Relaxed structures: Pd2Ni

A uniaxial stress strained Pd2Ni along [001]. Positive strain is tensile. The atoms and the rest of the lattice relaxed, so that the only stress is the imposed one.

Pd2Ni (I4/mmm), spin-polarized, relaxed in HSE06:
{"group": "I4/mmm", "cell": {"a": 2.739, "c": 11.178}, "sites": [["Ni", "2a", 0, 0, 0], ["Pd", "4e", 0, 0, 0.3413]]}

Pd2Ni (I4/mmm), +1% uniaxial strain along [001], spin-polarized, relaxed in r2SCAN:
{"group": "I4/mmm", "cell": {"a": 2.732, "c": 10.973}, "sites": [["Ni", "2a", 0, 0, 0], ["Pd", "4e", 0, 0, 0.3437]]}

Pd2Ni (I4/mmm), +1% uniaxial strain along [001], spin-polarized, relaxed in PBEsol:
{"group": "I4/mmm", "cell": {"a": 2.69, "c": 11.035}, "sites": [["Ni", "2a", 0, 0, 0], ["Pd", "4e", 0, 0, 0.3422]]}

Pd2Ni (I4/mmm), +1% uniaxial strain along [001], spin-polarized, relaxed in HSE06:
{"group": "I4/mmm", "cell": {"a": 2.729, "c": 11.289}, "sites": [["Ni", "2a", 0, 0, 0], ["Pd", "4e", 0, 0, 0.3412]]}

Pd2Ni (I4/mmm), +2% uniaxial strain along [001], spin-polarized, relaxed in r2SCAN:
{"group": "I4/mmm", "cell": {"a": 2.722, "c": 11.081}, "sites": [["Ni", "2a", 0, 0, 0], ["Pd", "4e", 0, 0, 0.3436]]}

Pd2Ni (I4/mmm), +2% uniaxial strain along [001], spin-polarized, relaxed in PBEsol:
{"group": "I4/mmm", "cell": {"a": 2.679, "c": 11.144}, "sites": [["Ni", "2a", 0, 0, 0], ["Pd", "4e", 0, 0, 0.342]]}

Pd2Ni (I4/mmm), +2% uniaxial strain along [001], spin-polarized, relaxed in HSE06:
{"group": "I4/mmm", "cell": {"a": 2.72, "c": 11.4}, "sites": [["Ni", "2a", 0, 0, 0], ["Pd", "4e", 0, 0, 0.3412]]}

Pd2Ni (I4/mmm), +3% uniaxial strain along [001], spin-polarized, relaxed in r2SCAN:
{"group": "I4/mmm", "cell": {"a": 2.711, "c": 11.19}, "sites": [["Ni", "2a", 0, 0, 0], ["Pd", "4e", 0, 0, 0.3434]]}

Pd2Ni (I4/mmm), +3% uniaxial strain along [001], spin-polarized, relaxed in PBEsol:
{"group": "I4/mmm", "cell": {"a": 2.67, "c": 11.253}, "sites": [["Ni", "2a", 0, 0, 0], ["Pd", "4e", 0, 0, 0.3419]]}

Pd2Ni (I4/mmm), +3% uniaxial strain along [001], spin-polarized, relaxed in HSE06:
{"group": "I4/mmm", "cell": {"a": 2.712, "c": 11.512}, "sites": [["Ni", "2a", 0, 0, 0], ["Pd", "4e", 0, 0, 0.3411]]}

Pd2Ni (I4/mmm), +3% uniaxial strain along [001], other dimensions held, spin-polarized, relaxed in r2SCAN:
{"group": "I4/mmm", "cell": {"a": 2.743, "c": 11.19}, "sites": [["Ni", "2a", 0, 0, 0], ["Pd", "4e", 0, 0, 0.3439]]}

Pd2Ni (I4/mmm), +3% uniaxial strain along [001], other dimensions held, spin-polarized, relaxed in PBEsol:
{"group": "I4/mmm", "cell": {"a": 2.701, "c": 11.253}, "sites": [["Ni", "2a", 0, 0, 0], ["Pd", "4e", 0, 0, 0.3422]]}

Pd2Ni (I4/mmm), +3% uniaxial strain along [001], other dimensions held, spin-polarized, relaxed in HSE06:
{"group": "I4/mmm", "cell": {"a": 2.739, "c": 11.512}, "sites": [["Ni", "2a", 0, 0, 0], ["Pd", "4e", 0, 0, 0.3413]]}
